Relaxed structures: Al4Zr2C5

In Al4Zr2C5, one C atom in 20 (next to 3 Al and 3 Zr) was replaced by F or Cl. All runs used one cell of 44 atoms, in which the atoms and the lattice relaxed.

Al4Zr2C5 (R-3m), relaxed in r2SCAN+D3(BJ):
{"group": "R-3m", "cell": {"a": 3.331, "c": 40.867}, "sites": [["Al", "6c", 0, 0, 0.3109], ["Al", "6c", 0, 0, 0.4109], ["C", "3b", 0, 0, 0.5], ["C", "6c", 0, 0, 0.2339], ["C", "6c", 0, 0, 0.3637], ["Zr", "6c", 0, 0, 0.1335]]}

Al4Zr2C5 (R-3m), relaxed in HISS:
{"group": "R-3m", "cell": {"a": 3.325, "c": 40.796}, "sites": [["Al", "6c", 0, 0, 0.0894], ["Al", "6c", 0, 0, 0.1889], ["C", "3a", 0, 0, 0], ["C", "6c", 0, 0, 0.1362], ["C", "6c", 0, 0, 0.2668], ["Zr", "6c", 0, 0, 0.3666]]}

F substituting for C (next to 3 Al and 3 Zr) in Al4Zr2C5 (R-3m), 1 in 20, relaxed in r2SCAN:
{"group": "R3m", "cell": {"a": 6.7, "c": 41.179}, "sites": [["Al", "3a", 0, 0, 0.1759], ["Al", "3a", 0, 0, 0.2765], ["Al", "3a", 0, 0, 0.4556], ["Al", "3a", 0, 0, 0.5549], ["Al", "9b", 0.0002, 0.5001, 0.176], ["Al", "9b", 0.001, 0.5005, 0.4553], ["Al", "9b", 0.1688, 0.3376, 0.8871], ["Al", "9b", 0.1913, 0.3825, 0.6085], ["C", "3a", 0, 0, 0.101], ["C", "3a", 0, 0, 0.2295], ["C", "3a", 0, 0, 0.3664], ["C", "3a", 0, 0, 0.5029], ["C", "9b", 0.0003, 0.5002, 0.5025], ["C", "9b", 0.0005, 0.5003, 0.1009], ["C", "9b", 0.0025, 0.5012, 0.3664], ["C", "9b", 0.1669, 0.3337, 0.5632], ["C", "9b", 0.1672, 0.3343, 0.9655], ["F", "3a", 0, 0, 0.6337], ["Zr", "3a", 0, 0, 0.0024], ["Zr", "3a", 0, 0, 0.7327], ["Zr", "9b", 0.0003, 0.5002, 0.7334], ["Zr", "9b", 0.0123, 0.5062, 0.0023]]}

F substituting for C (next to 3 Al and 3 Zr) in Al4Zr2C5 (R-3m), 1 in 20, relaxed in PBEsol:
{"group": "R3m", "cell": {"a": 6.679, "c": 40.981}, "sites": [["Al", "3a", 0, 0, 0.1757], ["Al", "3a", 0, 0, 0.2771], ["Al", "3a", 0, 0, 0.4551], ["Al", "3a", 0, 0, 0.5551], ["Al", "9b", 0.0001, 0.5001, 0.1758], ["Al", "9b", 0.0009, 0.5005, 0.4548], ["Al", "9b", 0.1686, 0.3372, 0.8874], ["Al", "9b", 0.1899, 0.3797, 0.6091], ["C", "3a", 0, 0, 0.1004], ["C", "3a", 0, 0, 0.2298], ["C", "3a", 0, 0, 0.3665], ["C", "3a", 0, 0, 0.5027], ["C", "9b", 0.0002, 0.5001, 0.5023], ["C", "9b", 0.0006, 0.5003, 0.1004], ["C", "9b", 0.0025, 0.5013, 0.3664], ["C", "9b", 0.1669, 0.3337, 0.5634], ["C", "9b", 0.1676, 0.3352, 0.9663], ["F", "3a", 0, 0, 0.633], ["Zr", "3a", 0, 0, 0.0025], ["Zr", "3a", 0, 0, 0.7324], ["Zr", "9b", 0.0002, 0.5001, 0.7332], ["Zr", "9b", 0.0126, 0.5063, 0.0024]]}

F substituting for C (next to 3 Al and 3 Zr) in Al4Zr2C5 (R-3m), 1 in 20, relaxed in r2SCAN+D3(BJ):
{"group": "R3m", "cell": {"a": 6.676, "c": 41.024}, "sites": [["Al", "3a", 0, 0, 0.0549], ["Al", "3a", 0, 0, 0.6759], ["Al", "3a", 0, 0, 0.7765], ["Al", "3a", 0, 0, 0.9556], ["Al", "9b", 0.0002, 0.5001, 0.676], ["Al", "9b", 0.0009, 0.5005, 0.9554], ["Al", "9b", 0.1688, 0.3375, 0.3871], ["Al", "9b", 0.1908, 0.3816, 0.1085], ["C", "3a", 0, 0, 0.0029], ["C", "3a", 0, 0, 0.601], ["C", "3a", 0, 0, 0.7295], ["C", "3a", 0, 0, 0.8664], ["C", "9b", 0.0003, 0.5002, 0.0026], ["C", "9b", 0.0005, 0.5003, 0.601], ["C", "9b", 0.0025, 0.5013, 0.8664], ["C", "9b", 0.1668, 0.3336, 0.0632], ["C", "9b", 0.1673, 0.3345, 0.4655], ["F", "3a", 0, 0, 0.1332], ["Zr", "3a", 0, 0, 0.2328], ["Zr", "3a", 0, 0, 0.5023], ["Zr", "9b", 0.0003, 0.5001, 0.2334], ["Zr", "9b", 0.0121, 0.5061, 0.5023]]}

F substituting for C (next to 3 Al and 3 Zr) in Al4Zr2C5 (R-3m), 1 in 20, relaxed in HSE06:
{"group": "R3m", "cell": {"a": 6.68, "c": 41.088}, "sites": [["Al", "3a", 0, 0, 0.0446], ["Al", "3a", 0, 0, 0.2233], ["Al", "3a", 0, 0, 0.3242], ["Al", "3a", 0, 0, 0.9452], ["Al", "9b", 0.0042, 0.5021, 0.9462], ["Al", "9b", 0.0481, 0.5241, 0.2247], ["Al", "9b", 0.1667, 0.3335, 0.6574], ["Al", "9b", 0.1672, 0.3344, 0.3782], ["C", "3a", 0, 0, 0.1335], ["C", "3a", 0, 0, 0.2703], ["C", "3a", 0, 0, 0.3994], ["C", "3a", 0, 0, 0.9972], ["C", "9b", 0.0005, 0.5002, 0.27], ["C", "9b", 0.0009, 0.5005, 0.8674], ["C", "9b", 0.1668, 0.3336, 0.3309], ["C", "9b", 0.1669, 0.3338, 0.7327], ["C", "9b", 0.168, 0.3359, 0.467], ["F", "3a", 0, 0, 0.8663], ["Zr", "3a", 0, 0, 0.4976], ["Zr", "3a", 0, 0, 0.7674], ["Zr", "9b", 0.1668, 0.3337, 0.1], ["Zr", "9b", 0.173, 0.3459, 0.8309]]}

F substituting for C (next to 3 Al and 3 Zr) in Al4Zr2C5 (R-3m), 1 in 20, relaxed in HISS:
{"group": "R3m", "cell": {"a": 6.658, "c": 40.964}, "sites": [["Al", "3a", 0, 0, 0.4453], ["Al", "3a", 0, 0, 0.5445], ["Al", "3a", 0, 0, 0.7235], ["Al", "3a", 0, 0, 0.8241], ["Al", "9b", 0.0042, 0.5021, 0.4464], ["Al", "9b", 0.0488, 0.5244, 0.7249], ["Al", "9b", 0.1668, 0.3335, 0.1573], ["Al", "9b", 0.1672, 0.3343, 0.878], ["C", "3a", 0, 0, 0.4972], ["C", "3a", 0, 0, 0.6335], ["C", "3a", 0, 0, 0.7704], ["C", "3a", 0, 0, 0.8993], ["C", "9b", 0.0004, 0.5002, 0.3677], ["C", "9b", 0.0005, 0.5002, 0.77], ["C", "9b", 0.1668, 0.3337, 0.8308], ["C", "9b", 0.1668, 0.3337, 0.2326], ["C", "9b", 0.168, 0.3359, 0.967], ["F", "3a", 0, 0, 0.366], ["Zr", "3a", 0, 0, 0.2672], ["Zr", "3a", 0, 0, 0.9977], ["Zr", "9b", 0.1669, 0.3337, 0.6], ["Zr", "9b", 0.1728, 0.3456, 0.3309]]}

Cl substituting for C (next to 3 Al and 3 Zr) in Al4Zr2C5 (R-3m), 1 in 20, relaxed in r2SCAN:
{"group": "R3m", "cell": {"a": 6.725, "c": 41.344}, "sites": [["Al", "3a", 0, 0, 0.4458], ["Al", "3a", 0, 0, 0.5443], ["Al", "3a", 0, 0, 0.7234], ["Al", "3a", 0, 0, 0.8245], ["Al", "9b", 0.0007, 0.5003, 0.824], ["Al", "9b", 0.0047, 0.5024, 0.4467], ["Al", "9b", 0.0584, 0.5292, 0.7254], ["Al", "9b", 0.1672, 0.3343, 0.8779], ["C", "3a", 0, 0, 0.497], ["C", "3a", 0, 0, 0.6324], ["C", "3a", 0, 0, 0.7704], ["C", "3a", 0, 0, 0.8987], ["C", "9b", 0, 0.5, 0.4975], ["C", "9b", 0.0014, 0.5007, 0.7705], ["C", "9b", 0.1667, 0.3334, 0.2321], ["C", "9b", 0.1668, 0.3336, 0.701], ["C", "9b", 0.1674, 0.3348, 0.9664], ["Cl", "3a", 0, 0, 0.3716], ["Zr", "3a", 0, 0, 0.2668], ["Zr", "3a", 0, 0, 0.9972], ["Zr", "9b", 0.1672, 0.3343, 0.5995], ["Zr", "9b", 0.1747, 0.3494, 0.33]]}

Cl substituting for C (next to 3 Al and 3 Zr) in Al4Zr2C5 (R-3m), 1 in 20, relaxed in PBEsol:
{"group": "R3m", "cell": {"a": 6.703, "c": 41.142}, "sites": [["Al", "3a", 0, 0, 0.4455], ["Al", "3a", 0, 0, 0.5448], ["Al", "3a", 0, 0, 0.7228], ["Al", "3a", 0, 0, 0.8248], ["Al", "9b", 0.0007, 0.5003, 0.8244], ["Al", "9b", 0.0046, 0.5023, 0.4464], ["Al", "9b", 0.0581, 0.529, 0.7249], ["Al", "9b", 0.1671, 0.3342, 0.8784], ["C", "3a", 0, 0, 0.4972], ["C", "3a", 0, 0, 0.6323], ["C", "3a", 0, 0, 0.7702], ["C", "3a", 0, 0, 0.8991], ["C", "9b", 0, 0.5, 0.4977], ["C", "9b", 0.0005, 0.5003, 0.3669], ["C", "9b", 0.0013, 0.5007, 0.7704], ["C", "9b", 0.1667, 0.3335, 0.2326], ["C", "9b", 0.1674, 0.3348, 0.9663], ["Cl", "3a", 0, 0, 0.3712], ["Zr", "3a", 0, 0, 0.2671], ["Zr", "3a", 0, 0, 0.997], ["Zr", "9b", 0.167, 0.3341, 0.5998], ["Zr", "9b", 0.1745, 0.3491, 0.3299]]}

Cl substituting for C (next to 3 Al and 3 Zr) in Al4Zr2C5 (R-3m), 1 in 20, relaxed in r2SCAN+D3(BJ):
{"group": "R3m", "cell": {"a": 6.702, "c": 41.187}, "sites": [["Al", "3a", 0, 0, 0.0443], ["Al", "3a", 0, 0, 0.2234], ["Al", "3a", 0, 0, 0.3245], ["Al", "3a", 0, 0, 0.9458], ["Al", "9b", 0.0007, 0.5003, 0.3241], ["Al", "9b", 0.0047, 0.5023, 0.9466], ["Al", "9b", 0.058, 0.529, 0.2254], ["Al", "9b", 0.1671, 0.3343, 0.3778], ["C", "3a", 0, 0, 0.1324], ["C", "3a", 0, 0, 0.2704], ["C", "3a", 0, 0, 0.3986], ["C", "3a", 0, 0, 0.997], ["C", "9b", 0, 0.5, 0.9975], ["C", "9b", 0.0013, 0.5006, 0.2705], ["C", "9b", 0.1667, 0.3333, 0.201], ["C", "9b", 0.1667, 0.3334, 0.732], ["C", "9b", 0.1674, 0.3348, 0.4664], ["Cl", "3a", 0, 0, 0.8718], ["Zr", "3a", 0, 0, 0.4972], ["Zr", "3a", 0, 0, 0.7668], ["Zr", "9b", 0.1671, 0.3343, 0.0995], ["Zr", "9b", 0.1745, 0.3491, 0.8301]]}

Cl substituting for C (next to 3 Al and 3 Zr) in Al4Zr2C5 (R-3m), 1 in 20, relaxed in HSE06:
{"group": "R3m", "cell": {"a": 6.706, "c": 41.24}, "sites": [["Al", "3a", 0, 0, 0.0543], ["Al", "3a", 0, 0, 0.6754], ["Al", "3a", 0, 0, 0.7768], ["Al", "3a", 0, 0, 0.9556], ["Al", "9b", 0.0009, 0.5005, 0.9553], ["Al", "9b", 0.167, 0.334, 0.0092], ["Al", "9b", 0.169, 0.338, 0.3867], ["Al", "9b", 0.1955, 0.3911, 0.1081], ["C", "3a", 0, 0, 0.0029], ["C", "3a", 0, 0, 0.601], ["C", "3a", 0, 0, 0.7297], ["C", "3a", 0, 0, 0.8676], ["C", "9b", 0, 0.5, 0.6009], ["C", "9b", 0.0003, 0.5002, 0.1327], ["C", "9b", 0.0014, 0.5007, 0.867], ["C", "9b", 0.1667, 0.3333, 0.3357], ["C", "9b", 0.1674, 0.3349, 0.063], ["Cl", "3a", 0, 0, 0.1287], ["Zr", "3a", 0, 0, 0.2331], ["Zr", "3a", 0, 0, 0.5029], ["Zr", "9b", 0.0009, 0.5005, 0.2337], ["Zr", "9b", 0.0159, 0.508, 0.5034]]}

Cl substituting for C (next to 3 Al and 3 Zr) in Al4Zr2C5 (R-3m), 1 in 20, relaxed in HISS:
{"group": "R3m", "cell": {"a": 6.684, "c": 41.11}, "sites": [["Al", "3a", 0, 0, 0.4458], ["Al", "3a", 0, 0, 0.5443], ["Al", "3a", 0, 0, 0.7234], ["Al", "3a", 0, 0, 0.8244], ["Al", "9b", 0.0006, 0.5003, 0.824], ["Al", "9b", 0.0047, 0.5024, 0.4467], ["Al", "9b", 0.0575, 0.5288, 0.7254], ["Al", "9b", 0.1671, 0.3343, 0.8778], ["C", "3a", 0, 0, 0.4971], ["C", "3a", 0, 0, 0.6324], ["C", "3a", 0, 0, 0.7703], ["C", "3a", 0, 0, 0.8989], ["C", "9b", 0.0001, 0.5, 0.899], ["C", "9b", 0.0017, 0.5008, 0.7704], ["C", "9b", 0.1667, 0.3333, 0.8309], ["C", "9b", 0.167, 0.3341, 0.7008], ["C", "9b", 0.1674, 0.3348, 0.9664], ["Cl", "3a", 0, 0, 0.3714], ["Zr", "3a", 0, 0, 0.2668], ["Zr", "3a", 0, 0, 0.9973], ["Zr", "9b", 0.1672, 0.3343, 0.5996], ["Zr", "9b", 0.1746, 0.3492, 0.33]]}
